Computed properties of Ni5Au7AgSb3 (Amm2)

This crystal was built from Ni5Au7AgSn3 (Amm2; itself made from Au3Sn by substitution) by replacing Sn by Sb.

Structure relaxed by PBEsol in a DFT program. Relaxed separately: the machine-learned potential MACE-MPA-0.

Computing times, on virtual CPUs of a shared Intel Xeon (Granite Rapids) server
Method | k-points | One run
PBEsol | 4×7×7 | 2.2 min on 6 CPUs
r2SCAN+rVV10 | 4×7×7 | 5.7 min on 2 CPUs
MACE-MPA-0 | n/a | under 1 s on 1 CPU
One run is the wall time to compute the 16-atom cell from scratch, at fixed geometry with those k-points, plus any analysis of its bands, orbitals and charges, which differs between methods.

A machine-learned potential finds that this structure, once disturbed, distorts and gains at least 38 meV per atom. The density of states is a broadened average over interpolated bands, and can be 20% or more from the value at the Fermi level itself. The properties listed below are for a state with no moment on Ni.

The crystal is orthorhombic (Amm2). Its primitive cell in extended XYZ format, in Å:
16
Lattice="9.1356 0 0 0 2.7938 5.0557 0 -2.7938 5.0557" pbc="T T T"
Ni 6.923 0 1.674
Ni 2.213 0 1.674
Ni 0 0 8.603
Ni 0 1.551 5.875
Ni 0 -1.551 5.875
Ag 0 0 3.181
Sb 4.568 0 3.186
Sb 7.311 0 6.798
Sb 1.824 0 6.798
Au 7.011 -1.409 4.302
Au 7.011 1.409 4.302
Au 4.568 0 8.378
Au 4.568 1.401 5.821
Au 4.568 -1.401 5.821
Au 2.125 -1.409 4.302
Au 2.125 1.409 4.302

At 0 K, MACE-MPA-0 finds a vibration that is very soft or unstable. In PBEsol it is unstable against its elements.

Method | Formation energy (eV/atom) | Volume per atom (Å³) | Density of states within 0.4 eV of E_F (states/eV per atom)
PBEsol | 0.090 | 16.13 | 0.65
MACE-MPA-0 | 0.084 | 17.20 | n/a

It has no band gap in PBEsol.